Relaxed structures: Pt3GaO8

One point defect at a time was put into Pt3GaO8: Ga-on-Pt antisite; Ga interstitial. The perfect cell has 24 atoms. Its lattice was held, and the atoms relaxed.

Pt3GaO8 (R-3m), relaxed in r2SCAN+rVV10+SOC:
{"group": "R-3m", "cell": {"a": 6.156, "c": 12.654}, "sites": [["Ga", "3a", 0, 0, 0], ["O", "6c", 0, 0, 0.2577], ["O", "18h", 0.0014, 0.5007, 0.2597], ["Pt", "9e", 0, 0.5, 0]]}

A neutral Ga-on-Pt antisite in Pt3GaO8 (R-3m), 24-atom cell, relaxed in r2SCAN+D3(BJ):
{"group": "C2/m", "cell": {"a": 10.657, "b": 6.153, "c": 9.266, "beta": 112.54}, "sites": [["Ga", "2a", 0, 0, 0], ["Ga", "2b", 0, 0.5, 0], ["Ga", "2c", 0, 0, 0.5], ["O", "4i", 0.1295, 0.5, 0.3885], ["O", "4i", 0.131, 0, 0.3902], ["O", "4i", 0.1315, 0, 0.8877], ["O", "4i", 0.1323, 0.5, 0.8883], ["O", "8j", 0.1197, 0.2502, 0.1039], ["O", "8j", 0.1198, 0.2506, 0.6081], ["Pt", "2d", 0, 0.5, 0.5], ["Pt", "4e", 0.25, 0.25, 0], ["Pt", "4f", 0.25, 0.25, 0.5]]}

A neutral Ga-on-Pt antisite in Pt3GaO8 (R-3m), 24-atom cell, relaxed in rVV10:
{"group": "C2/m", "cell": {"a": 10.911, "b": 6.299, "c": 9.203, "beta": 113.28}, "sites": [["Ga", "2a", 0, 0, 0], ["Ga", "2b", 0, 0.5, 0], ["Ga", "2c", 0, 0, 0.5], ["O", "4i", 0.1285, 0.5, 0.3852], ["O", "4i", 0.1306, 0, 0.3874], ["O", "4i", 0.1309, 0, 0.8842], ["O", "4i", 0.1323, 0.5, 0.8856], ["O", "8j", 0.1208, 0.2515, 0.61], ["O", "8j", 0.1209, 0.2503, 0.1063], ["Pt", "2d", 0, 0.5, 0.5], ["Pt", "4e", 0.25, 0.25, 0], ["Pt", "4f", 0.25, 0.25, 0.5]]}

A neutral Ga-on-Pt antisite in Pt3GaO8 (R-3m), 24-atom cell, relaxed in r2SCAN+rVV10+SOC:
{"group": "C2/m", "cell": {"a": 10.662, "b": 6.156, "c": 9.154, "beta": 112.84}, "sites": [["Ga", "2a", 0, 0, 0], ["Ga", "2b", 0, 0.5, 0], ["Ga", "2c", 0, 0, 0.5], ["O", "4i", 0.1289, 0.5, 0.3865], ["O", "4i", 0.1306, 0, 0.3886], ["O", "4i", 0.1312, 0, 0.8862], ["O", "4i", 0.1321, 0.5, 0.8868], ["O", "8j", 0.1202, 0.2502, 0.1054], ["O", "8j", 0.1204, 0.2509, 0.6096], ["Pt", "2d", 0, 0.5, 0.5], ["Pt", "4e", 0.25, 0.25, 0], ["Pt", "4f", 0.25, 0.25, 0.5]]}

A neutral Ga interstitial in Pt3GaO8 (R-3m), 24-atom cell, relaxed in r2SCAN+D3(BJ):
{"group": "R-3m", "cell": {"a": 6.153, "c": 25.675}, "sites": [["Ga", "3a", 0, 0, 0], ["Ga", "6c", 0, 0, 0.2397], ["O", "6c", 0, 0, 0.1256], ["O", "6c", 0, 0, 0.3823], ["O", "18h", 0.0055, 0.5027, 0.8764], ["O", "18h", 0.0215, 0.5108, 0.6205], ["Pt", "18h", 0.0017, 0.5009, 0.2455]]}

A neutral Ga interstitial in Pt3GaO8 (R-3m), 24-atom cell, relaxed in rVV10:
{"group": "R-3m", "cell": {"a": 6.299, "c": 25.36}, "sites": [["Ga", "3b", 0, 0, 0.5], ["Ga", "6c", 0, 0, 0.2653], ["O", "6c", 0, 0, 0.1183], ["O", "6c", 0, 0, 0.3722], ["O", "18h", 0.0014, 0.5007, 0.3748], ["O", "18h", 0.0237, 0.5119, 0.1198], ["Pt", "18h", 0.0021, 0.5011, 0.7447]]}

A neutral Ga interstitial in Pt3GaO8 (R-3m), 24-atom cell, relaxed in r2SCAN+rVV10+SOC:
{"group": "R-3m", "cell": {"a": 6.156, "c": 25.308}, "sites": [["Ga", "3b", 0, 0, 0.5], ["Ga", "6c", 0, 0, 0.2599], ["O", "6c", 0, 0, 0.118], ["O", "6c", 0, 0, 0.3736], ["O", "18h", 0.0061, 0.503, 0.3759], ["O", "18h", 0.0202, 0.5101, 0.1206], ["Pt", "18h", 0.0021, 0.5011, 0.7451]]}
